Relaxed structures: Na2CoGaO4

Hydrostatic pressure was applied to Na2CoGaO4. The atoms and the lattice relaxed at each pressure.

Na2CoGaO4 (P-3m1), at 5 GPa, relaxed in PBE (VASP):
{"group": "P-3m1", "cell": {"a": 2.944, "c": 10.511}, "sites": [["Co", "1a", 0, 0, 0], ["Ga", "1b", 0, 0, 0.5], ["Na", "2d", "1/3", "2/3", 0.7571], ["O", "2d", "1/3", "2/3", 0.0913], ["O", "2d", "1/3", "2/3", 0.3967]]}

Na2CoGaO4 (P-3m1), at 10 GPa, relaxed in PBE (VASP):
{"group": "P-3m1", "cell": {"a": 2.918, "c": 10.37}, "sites": [["Co", "1a", 0, 0, 0], ["Ga", "1b", 0, 0, 0.5], ["Na", "2d", "1/3", "2/3", 0.7572], ["O", "2d", "1/3", "2/3", 0.0925], ["O", "2d", "1/3", "2/3", 0.3955]]}

Na2CoGaO4 (P-3m1), at 15 GPa, relaxed in PBE (VASP):
{"group": "P-3m1", "cell": {"a": 2.894, "c": 10.249}, "sites": [["Co", "1a", 0, 0, 0], ["Ga", "1b", 0, 0, 0.5], ["Na", "2d", "1/3", "2/3", 0.7572], ["O", "2d", "1/3", "2/3", 0.0935], ["O", "2d", "1/3", "2/3", 0.3944]]}

Na2CoGaO4 (P-3m1), at 20 GPa, relaxed in PBE (VASP):
{"group": "P-3m1", "cell": {"a": 2.874, "c": 10.144}, "sites": [["Co", "1a", 0, 0, 0], ["Ga", "1b", 0, 0, 0.5], ["Na", "2d", "1/3", "2/3", 0.7572], ["O", "2d", "1/3", "2/3", 0.0944], ["O", "2d", "1/3", "2/3", 0.3935]]}
